Relaxed structures: MgCdTe2

In MgCdTe2, every Mg atom was replaced by Zn or Hg. Each began in the structure of MgCdTe2, and the atoms and the lattice relaxed within its symmetry.

MgCdTe2 (R3m), relaxed in PBE+D3(BJ) (VASP):
{"group": "R3m", "cell": {"a": 4.577, "c": 22.328}, "sites": [["Cd", "3a", 0, 0, 0.4994], ["Mg", "3a", 0, 0, 0.001], ["Te", "3a", 0, 0, 0.3729], ["Te", "3a", 0, 0, 0.8767]]}

MgCdTe2 (R3m), relaxed in PBEsol (SIESTA):
{"group": "R3m", "cell": {"a": 4.604, "c": 22.467}, "sites": [["Cd", "3a", 0, 0, 0.4996], ["Mg", "3a", 0, 0, 0.0008], ["Te", "3a", 0, 0, 0.3738], ["Te", "3a", 0, 0, 0.8758]]}

ZnCdTe2 (R3m), relaxed in PBEsol (SIESTA):
{"group": "R3m", "cell": {"a": 4.475, "c": 22.029}, "sites": [["Cd", "3a", 0, 0, 0.4985], ["Te", "3a", 0, 0, 0.3707], ["Te", "3a", 0, 0, 0.8799], ["Zn", "3a", 0, 0, 0.0008]]}

HgCdTe2 (R3m), relaxed in PBE+D3(BJ) (VASP):
{"group": "R3m", "cell": {"a": 4.625, "c": 22.601}, "sites": [["Cd", "3a", 0, 0, 0.4997], ["Hg", "3a", 0, 0, 0], ["Te", "3a", 0, 0, 0.1256], ["Te", "3a", 0, 0, 0.6248]]}

HgCdTe2 (R3m), relaxed in PBEsol (SIESTA):
{"group": "R3m", "cell": {"a": 4.638, "c": 22.638}, "sites": [["Cd", "3a", 0, 0, 0.5002], ["Hg", "3a", 0, 0, 0.0003], ["Te", "3a", 0, 0, 0.3751], ["Te", "3a", 0, 0, 0.8745]]}
